Relaxed structures: Zr3AlC2

The amount of O in Zr3AlC2 was varied, by putting it in place of one C atom in cells of 48 and 12 atoms. In each cell the atoms and the lattice relaxed.

O substituting for C in Zr3AlC2 (P63/mmc), 6.25% O, relaxed in r2SCAN (our DFT code):
{"group": "P3m1", "cell": {"a": 6.664, "c": 19.846}, "sites": [["Al", "1b", "1/3", "2/3", 0.2506], ["Al", "1b", "1/3", "2/3", 0.7484], ["Al", "3d", 0.3171, 0.1586, 0.749], ["Al", "3d", 0.3341, 0.167, 0.2505], ["C", "1a", 0, 0, 0.9289], ["C", "1c", "2/3", "1/3", 0.0708], ["C", "1c", "2/3", "1/3", 0.4308], ["C", "3d", 0.1659, 0.3319, 0.4303], ["C", "3d", 0.1667, 0.3334, 0.0708], ["C", "3d", 0.5003, 0.0006, 0.9281], ["C", "3d", 0.5004, 0.0008, 0.5713], ["O", "1a", 0, 0, 0.5702], ["Zr", "1a", 0, 0, 0.1306], ["Zr", "1a", 0, 0, 0.3698], ["Zr", "1b", "1/3", "2/3", 0.5004], ["Zr", "1b", "1/3", "2/3", 0.9996], ["Zr", "1c", "2/3", "1/3", 0.6327], ["Zr", "1c", "2/3", "1/3", 0.8677], ["Zr", "3d", 0.1664, 0.3329, 0.8689], ["Zr", "3d", 0.1681, 0.3361, 0.6308], ["Zr", "3d", 0.3336, 0.1668, 0.9996], ["Zr", "3d", 0.3386, 0.1693, 0.5], ["Zr", "3d", 0.5, 0, 0.37], ["Zr", "3d", 0.5001, 0.0001, 0.1306]]}

O substituting for C in Zr3AlC2 (P63/mmc), 6.25% O, relaxed in PBEsol (Quantum ESPRESSO):
{"group": "P3m1", "cell": {"a": 6.609, "c": 19.695}, "sites": [["Al", "1b", "1/3", "2/3", 0.2505], ["Al", "1b", "1/3", "2/3", 0.7484], ["Al", "3d", 0.3224, 0.1612, 0.7492], ["Al", "3d", 0.3338, 0.1669, 0.2504], ["C", "1a", 0, 0, 0.9289], ["C", "1c", "2/3", "1/3", 0.0707], ["C", "1c", "2/3", "1/3", 0.4308], ["C", "3d", 0.1661, 0.3322, 0.4302], ["C", "3d", 0.1667, 0.3334, 0.0707], ["C", "3d", 0.5002, 0.0005, 0.9283], ["C", "3d", 0.5003, 0.0006, 0.5711], ["O", "1a", 0, 0, 0.5704], ["Zr", "1a", 0, 0, 0.1303], ["Zr", "1a", 0, 0, 0.37], ["Zr", "1b", "1/3", "2/3", 0.5004], ["Zr", "1b", "1/3", "2/3", 0.9996], ["Zr", "1c", "2/3", "1/3", 0.6322], ["Zr", "1c", "2/3", "1/3", 0.8682], ["Zr", "3d", 0.1665, 0.3331, 0.869], ["Zr", "3d", 0.1678, 0.3356, 0.6305], ["Zr", "3d", 0.3335, 0.1668, 0.9996], ["Zr", "3d", 0.3376, 0.1688, 0.5001], ["Zr", "3d", 0.5, 0.0001, 0.1304], ["Zr", "3d", 0.5001, 0.0002, 0.3703]]}

O substituting for C in Zr3AlC2 (P63/mmc), 6.25% O, relaxed in LDA (our DFT code):
{"group": "P3m1", "cell": {"a": 6.571, "c": 19.557}, "sites": [["Al", "1b", "1/3", "2/3", 0.2506], ["Al", "1b", "1/3", "2/3", 0.7483], ["Al", "3d", 0.3223, 0.1611, 0.7491], ["Al", "3d", 0.3338, 0.1669, 0.2505], ["C", "1a", 0, 0, 0.9288], ["C", "1c", "2/3", "1/3", 0.0708], ["C", "1c", "2/3", "1/3", 0.4308], ["C", "3d", 0.1661, 0.3322, 0.4301], ["C", "3d", 0.1667, 0.3334, 0.0708], ["C", "3d", 0.5002, 0.0005, 0.9282], ["C", "3d", 0.5003, 0.0006, 0.5712], ["O", "1a", 0, 0, 0.5703], ["Zr", "1a", 0, 0, 0.1305], ["Zr", "1a", 0, 0, 0.3698], ["Zr", "1b", "1/3", "2/3", 0.5005], ["Zr", "1b", "1/3", "2/3", 0.9996], ["Zr", "1c", "2/3", "1/3", 0.6324], ["Zr", "1c", "2/3", "1/3", 0.868], ["Zr", "3d", 0.1665, 0.3331, 0.8688], ["Zr", "3d", 0.1674, 0.3349, 0.6306], ["Zr", "3d", 0.3335, 0.1667, 0.9996], ["Zr", "3d", 0.337, 0.1685, 0.5002], ["Zr", "3d", 0.5, 0.0001, 0.1305], ["Zr", "3d", 0.5001, 0.0003, 0.3702]]}

O substituting for C in Zr3AlC2 (P63/mmc), 6.25% O, relaxed in r2SCAN+D3(BJ)-ATM (our DFT code):
{"group": "P3m1", "cell": {"a": 6.647, "c": 19.787}, "sites": [["Al", "1b", "1/3", "2/3", 0.2506], ["Al", "1b", "1/3", "2/3", 0.7484], ["Al", "3d", 0.3176, 0.1588, 0.7491], ["Al", "3d", 0.335, 0.1675, 0.2505], ["C", "1a", 0, 0, 0.9289], ["C", "1c", "2/3", "1/3", 0.0708], ["C", "1c", "2/3", "1/3", 0.4307], ["C", "3d", 0.1659, 0.3318, 0.4302], ["C", "3d", 0.1667, 0.3333, 0.0709], ["C", "3d", 0.5003, 0.0006, 0.928], ["C", "3d", 0.5004, 0.0008, 0.5713], ["O", "1a", 0, 0, 0.5702], ["Zr", "1a", 0, 0, 0.1308], ["Zr", "1a", 0, 0, 0.3695], ["Zr", "1b", "1/3", "2/3", 0.5004], ["Zr", "1b", "1/3", "2/3", 0.9996], ["Zr", "1c", "2/3", "1/3", 0.633], ["Zr", "1c", "2/3", "1/3", 0.8674], ["Zr", "3d", 0, 0.5, 0.3698], ["Zr", "3d", 0.1664, 0.3329, 0.8687], ["Zr", "3d", 0.168, 0.3359, 0.631], ["Zr", "3d", 0.3336, 0.1668, 0.9996], ["Zr", "3d", 0.3384, 0.1692, 0.5], ["Zr", "3d", 0.5, 0.0001, 0.1308]]}

O substituting for C in Zr3AlC2 (P63/mmc), 6.25% O, relaxed in HSE06 (our DFT code):
{"group": "P3m1", "cell": {"a": 6.639, "c": 19.789}, "sites": [["Al", "1b", "1/3", "2/3", 0.2506], ["Al", "1b", "1/3", "2/3", 0.7484], ["Al", "3d", 0.3222, 0.1611, 0.749], ["Al", "3d", 0.3342, 0.1671, 0.2505], ["C", "1a", 0, 0, 0.9289], ["C", "1c", "2/3", "1/3", 0.0707], ["C", "1c", "2/3", "1/3", 0.4308], ["C", "3d", 0.1659, 0.3319, 0.4303], ["C", "3d", 0.1667, 0.3334, 0.0707], ["C", "3d", 0.5002, 0.0004, 0.9282], ["C", "3d", 0.5003, 0.0005, 0.5711], ["O", "1a", 0, 0, 0.5705], ["Zr", "1a", 0, 0, 0.1301], ["Zr", "1a", 0, 0, 0.3703], ["Zr", "1b", "1/3", "2/3", 0.5005], ["Zr", "1b", "1/3", "2/3", 0.9996], ["Zr", "1c", "2/3", "1/3", 0.6318], ["Zr", "1c", "2/3", "1/3", 0.8685], ["Zr", "3d", 0.1665, 0.3329, 0.8693], ["Zr", "3d", 0.1682, 0.3364, 0.6304], ["Zr", "3d", 0.3335, 0.1667, 0.9996], ["Zr", "3d", 0.3385, 0.1693, 0.5], ["Zr", "3d", 0.5, 0, 0.3706], ["Zr", "3d", 0.5, 0, 0.1301]]}

O substituting for C in Zr3AlC2 (P63/mmc), 25% O, relaxed in r2SCAN (our DFT code):
12
Lattice="3.3007 0 0 -1.6503 2.8585 0 0 0 19.9346" pbc="T T T"
C 1.65 0.953 1.413
Zr 0 1.906 2.603
Al 0 0 4.999
Zr 0 1.906 7.351
C 1.65 0.953 8.647
Zr 0 0 9.89
O 0 1.906 11.3
Zr 1.65 0.953 12.697
Al 0 0 14.931
Zr 1.65 0.953 17.31
C 0 1.906 18.51
Zr 0 0 19.925

O substituting for C in Zr3AlC2 (P63/mmc), 25% O, relaxed in PBEsol (Quantum ESPRESSO):
12
Lattice="3.2775 0 0 -1.6388 2.8384 0 0 0 19.7327" pbc="T T T"
C 1.639 0.946 1.39
Zr 0 1.892 2.571
Al 0 0 4.951
Zr 0 1.892 7.296
C 1.639 0.946 8.56
Zr 0 0 9.817
O 0 1.892 11.206
Zr 1.639 0.946 12.543
Al 0 0 14.769
Zr 1.639 0.946 17.128
C 0 1.892 18.315
Zr 0 0 19.716

O substituting for C in Zr3AlC2 (P63/mmc), 25% O, relaxed in LDA (our DFT code):
12
Lattice="3.2592 0 0 -1.6296 2.8226 0 0 0 19.5728" pbc="T T T"
C 1.63 0.941 1.379
Zr 0 1.882 2.555
Al 0 0 4.915
Zr 0 1.882 7.241
C 1.63 0.941 8.495
Zr 0 0 9.753
O 0 1.882 11.121
Zr 1.63 0.941 12.432
Al 0 0 14.641
Zr 1.63 0.941 16.978
C 0 1.882 18.16
Zr 0 0 19.554

O substituting for C in Zr3AlC2 (P63/mmc), 25% O, relaxed in r2SCAN+D3(BJ)-ATM (our DFT code):
12
Lattice="3.2921 0 0 -1.646 2.851 0 0 0 19.8757" pbc="T T T"
C 1.646 0.95 1.409
Zr 0 1.901 2.601
Al 0 0 4.985
Zr 0 1.901 7.327
C 1.646 0.95 8.621
Zr 0 0 9.864
O 0 1.901 11.269
Zr 1.646 0.95 12.659
Al 0 0 14.886
Zr 1.646 0.95 17.253
C 0 1.901 18.454
Zr 0 0 19.865

O substituting for C in Zr3AlC2 (P63/mmc), 25% O, relaxed in HSE06 (our DFT code):
12
Lattice="3.2873 0 0 -1.6437 2.8469 0 0 0 19.8874" pbc="T T T"
C 1.644 0.949 1.406
Zr 0 1.898 2.585
Al 0 0 4.991
Zr 0 1.898 7.346
C 1.644 0.949 8.629
Zr 0 0 9.865
O 0 1.898 11.271
Zr 1.644 0.949 12.659
Al 0 0 14.89
Zr 1.644 0.949 17.281
C 0 1.898 18.468
Zr 0 0 19.877
